Relaxed structures: PuIn3

In PuIn3, every In atom was replaced by Al or Ge. Each began in the structure of PuIn3, and the atoms and the lattice relaxed within its symmetry.

PuIn3 (Pm-3m), spin-polarized, relaxed in LDA (our DFT code):
{"group": "Pm-3m", "cell": {"a": 4.511}, "sites": [["In", "3c", 0, 0.5, 0.5], ["Pu", "1a", 0, 0, 0]]}

PuGe3 (Pm-3m), spin-polarized, not the ground state, relaxed in r2SCAN (VASP):
{"group": "Pm-3m", "cell": {"a": 4.254}, "sites": [["Ge", "3c", 0, 0.5, 0.5], ["Pu", "1a", 0, 0, 0]]}
